Relaxed structures: Sc2C

The amount of Ge in Sc2C was varied, by putting it in place of one C atom in cells of 54, 27 and 12 atoms. In each cell the atoms and the lattice relaxed.

Ge substituting for C in Sc2C (P-3m1), 5.56% Ge, relaxed in r2SCAN:
{"group": "R-3m", "cell": {"a": 10.059, "c": 34.056}, "sites": [["C", "3b", 0, 0, 0.5], ["C", "6c", 0, 0, 0.1663], ["C", "6c", 0, 0, 0.3339], ["C", "18f", 0, 0.3381, 0], ["C", "18g", 0, 0.3328, 0.5], ["Ge", "3a", 0, 0, 0], ["Sc", "18h", 0.0835, 0.5418, 0.6278], ["Sc", "18h", 0.1097, 0.5549, 0.7973], ["Sc", "18h", 0.11, 0.555, 0.2973], ["Sc", "18h", 0.1109, 0.2219, 0.2974], ["Sc", "18h", 0.111, 0.5555, 0.4643], ["Sc", "18h", 0.1111, 0.5555, 0.1306]]}

Ge substituting for C in Sc2C (P-3m1), 5.56% Ge, relaxed in PBEsol:
{"group": "R-3m", "cell": {"a": 9.95, "c": 33.793}, "sites": [["C", "3b", 0, 0, 0.5], ["C", "6c", 0, 0, 0.166], ["C", "6c", 0, 0, 0.3339], ["C", "18f", 0, 0.3378, 0], ["C", "18g", 0, 0.3328, 0.5], ["Ge", "3a", 0, 0, 0], ["Sc", "18h", 0.0818, 0.5409, 0.6277], ["Sc", "18h", 0.1094, 0.5547, 0.7972], ["Sc", "18h", 0.1096, 0.5548, 0.2972], ["Sc", "18h", 0.1109, 0.2217, 0.2973], ["Sc", "18h", 0.1109, 0.5555, 0.1306], ["Sc", "18h", 0.111, 0.2221, 0.7977]]}

Ge substituting for C in Sc2C (P-3m1), 5.56% Ge, relaxed in r2SCAN+D3(BJ):
{"group": "R-3m", "cell": {"a": 10.008, "c": 33.776}, "sites": [["C", "3b", 0, 0, 0.5], ["C", "6c", 0, 0, 0.1662], ["C", "6c", 0, 0, 0.3338], ["C", "18f", 0, 0.3381, 0], ["C", "18g", 0, 0.3327, 0.5], ["Ge", "3a", 0, 0, 0], ["Sc", "18h", 0.0835, 0.5418, 0.6275], ["Sc", "18h", 0.1096, 0.5548, 0.797], ["Sc", "18h", 0.1099, 0.555, 0.297], ["Sc", "18h", 0.111, 0.2219, 0.2971], ["Sc", "18h", 0.1111, 0.5555, 0.1303], ["Sc", "18h", 0.1111, 0.2222, 0.7974]]}

Ge substituting for C in Sc2C (P-3m1), 5.56% Ge, relaxed in HSE06:
{"group": "R-3m", "cell": {"a": 10.049, "c": 33.99}, "sites": [["C", "3b", 0, 0, 0.5], ["C", "6c", 0, 0, 0.1665], ["C", "6c", 0, 0, 0.3339], ["C", "18f", 0, 0.3381, 0], ["C", "18g", 0, 0.3328, 0.5], ["Ge", "3a", 0, 0, 0], ["Sc", "18h", 0.0839, 0.5419, 0.6277], ["Sc", "18h", 0.1098, 0.5549, 0.7974], ["Sc", "18h", 0.1101, 0.5551, 0.2972], ["Sc", "18h", 0.1109, 0.5554, 0.4642], ["Sc", "18h", 0.111, 0.2219, 0.2975], ["Sc", "18h", 0.1111, 0.2222, 0.464]]}

Ge substituting for C in Sc2C (P-3m1), 11.1% Ge, relaxed in r2SCAN:
{"group": "R-3m", "cell": {"a": 10.153, "c": 17.101}, "sites": [["C", "6c", 0, 0, 0.3342], ["C", "18f", 0, 0.3385, 0], ["Ge", "3a", 0, 0, 0], ["Sc", "18h", 0.0832, 0.5416, 0.5903], ["Sc", "18h", 0.1102, 0.5551, 0.2616], ["Sc", "18h", 0.1111, 0.2222, 0.2622]]}

Ge substituting for C in Sc2C (P-3m1), 11.1% Ge, relaxed in PBEsol:
{"group": "R-3m", "cell": {"a": 10.041, "c": 16.96}, "sites": [["C", "6c", 0, 0, 0.3341], ["C", "18f", 0, 0.3383, 0], ["Ge", "3a", 0, 0, 0], ["Sc", "18h", 0.0818, 0.5409, 0.5902], ["Sc", "18h", 0.1098, 0.5549, 0.2615], ["Sc", "18h", 0.111, 0.222, 0.2619]]}

Ge substituting for C in Sc2C (P-3m1), 11.1% Ge, relaxed in r2SCAN+D3(BJ):
{"group": "R-3m", "cell": {"a": 10.101, "c": 16.957}, "sites": [["C", "6c", 0, 0, 0.334], ["C", "18f", 0, 0.3385, 0], ["Ge", "3a", 0, 0, 0], ["Sc", "18h", 0.0832, 0.5416, 0.5897], ["Sc", "18h", 0.1101, 0.555, 0.2609], ["Sc", "18h", 0.1111, 0.2222, 0.2615]]}

Ge substituting for C in Sc2C (P-3m1), 11.1% Ge, relaxed in HSE06:
{"group": "R-3m", "cell": {"a": 10.145, "c": 17.075}, "sites": [["C", "6c", 0, 0, 0.3343], ["C", "18f", 0, 0.3385, 0], ["Ge", "3a", 0, 0, 0], ["Sc", "18h", 0.0833, 0.5416, 0.5902], ["Sc", "18h", 0.1104, 0.5552, 0.2616], ["Sc", "18h", 0.1111, 0.2222, 0.2623]]}

Ge substituting for C in Sc2C (P-3m1), 25% Ge, relaxed in r2SCAN:
{"group": "C2/m", "cell": {"a": 11.415, "b": 6.961, "c": 8.287, "beta": 133.31}, "sites": [["C", "2b", 0, 0.5, 0], ["C", "4f", 0.25, 0.25, 0.5], ["Ge", "2a", 0, 0, 0], ["Sc", "4i", 0.0647, 0.5, 0.3366], ["Sc", "4i", 0.07, 0, 0.3687], ["Sc", "8j", 0.2055, 0.276, 0.1857]]}

Ge substituting for C in Sc2C (P-3m1), 25% Ge, relaxed in PBEsol:
{"group": "C2/m", "cell": {"a": 11.27, "b": 6.88, "c": 8.198, "beta": 133.32}, "sites": [["C", "2b", 0, 0.5, 0], ["C", "4f", 0.25, 0.25, 0.5], ["Ge", "2a", 0, 0, 0], ["Sc", "4i", 0.063, 0.5, 0.3357], ["Sc", "4i", 0.0701, 0, 0.3696], ["Sc", "8j", 0.2072, 0.2769, 0.1867]]}

Ge substituting for C in Sc2C (P-3m1), 25% Ge, relaxed in r2SCAN+D3(BJ):
{"group": "C2/m", "cell": {"a": 11.305, "b": 6.92, "c": 8.214, "beta": 133.06}, "sites": [["C", "2b", 0, 0.5, 0], ["C", "4f", 0.25, 0.25, 0.5], ["Ge", "2a", 0, 0, 0], ["Sc", "4i", 0.0636, 0.5, 0.3369], ["Sc", "4i", 0.0694, 0, 0.3692], ["Sc", "8j", 0.2065, 0.2758, 0.1849]]}

Ge substituting for C in Sc2C (P-3m1), 25% Ge, relaxed in HSE06:
{"group": "C2/m", "cell": {"a": 11.406, "b": 6.953, "c": 8.213, "beta": 132.74}, "sites": [["C", "2b", 0, 0.5, 0], ["C", "4f", 0.25, 0.25, 0.5], ["Ge", "2a", 0, 0, 0], ["Sc", "4i", 0.0673, 0.5, 0.3414], ["Sc", "4i", 0.071, 0, 0.3716], ["Sc", "8j", 0.2034, 0.2765, 0.1823]]}
